Relaxed structures: HoCrO4

Films of HoCrO4 were cut with (100) or (110) faces. Each has the bulk's composition, and bare surfaces. The in-plane lattice was held at the bulk's, and all atoms relaxed.

HoCrO4 (I41/amd), spin-polarized, relaxed in PBEsol (doubtful):
{"group": "I4_1/amd", "origin": 2, "cell": {"a": 7.105, "c": 6.169}, "sites": [["Cr", "4a", 0, 0.25, 0.875], ["Ho", "4b", 0, 0.25, 0.375], ["O", "16h", 0, 0.0663, 0.7037]]}
